Relaxed structures: CoMo2Si2

In CoMo2Si2, every Co atom was replaced by Ni, Ru or Pt. Each began in the structure of CoMo2Si2, and the atoms and the lattice relaxed within its symmetry.

NiMo2Si2 (C2/m), relaxed in PBEsol (VASP):
{"group": "C2/m", "cell": {"a": 9.531, "b": 3.56, "c": 8.799, "beta": 118.56}, "sites": [["Mo", "4i", 0.0199, 0, 0.1815], ["Mo", "4i", 0.1864, 0, 0.5931], ["Ni", "4i", 0.2124, 0.5, 0.8545], ["Si", "4i", 0.0247, 0.5, 0.3826], ["Si", "4i", 0.1422, 0.5, 0.0682]]}

RuMo2Si2 (C2/m), relaxed in PBEsol (VASP):
{"group": "C2/m", "cell": {"a": 9.363, "b": 3.942, "c": 8.561, "beta": 117.52}, "sites": [["Mo", "4i", 0.0158, 0, 0.1841], ["Mo", "4i", 0.1735, 0, 0.5863], ["Ru", "4i", 0.2135, 0.5, 0.8659], ["Si", "4i", 0.0394, 0.5, 0.3858], ["Si", "4i", 0.1411, 0.5, 0.09]]}

PtMo2Si2 (C2/m), unstable to distortion according to a learned potential, relaxed in PBEsol (VASP):
{"group": "C2/m", "cell": {"a": 9.664, "b": 3.933, "c": 8.551, "beta": 117.9}, "sites": [["Mo", "4i", 0.0237, 0, 0.1896], ["Mo", "4i", 0.1781, 0, 0.5834], ["Pt", "4i", 0.2067, 0.5, 0.8469], ["Si", "4i", 0.048, 0.5, 0.3926], ["Si", "4i", 0.1362, 0.5, 0.0826]]}

PtMo2Si2 (C2/m), held on the lattice of CoMo2Si2, relaxed in r2SCAN (VASP):
{"group": "C2/m", "cell": {"a": 9.691, "b": 3.518, "c": 8.914, "beta": 120.04}, "sites": [["Mo", "4i", 0.0381, 0, 0.1926], ["Mo", "4i", 0.1906, 0, 0.5907], ["Pt", "4i", 0.2004, 0.5, 0.8466], ["Si", "4i", 0.0402, 0.5, 0.396], ["Si", "4i", 0.1311, 0.5, 0.0679]]}

PtMo2Si2 (C2/m), held on the lattice of CoMo2Si2, relaxed in PBEsol (VASP):
{"group": "C2/m", "cell": {"a": 9.573, "b": 3.544, "c": 8.844, "beta": 119.69}, "sites": [["Mo", "4i", 0.0362, 0, 0.1927], ["Mo", "4i", 0.1894, 0, 0.5916], ["Pt", "4i", 0.2008, 0.5, 0.8463], ["Si", "4i", 0.0425, 0.5, 0.3966], ["Si", "4i", 0.132, 0.5, 0.0701]]}
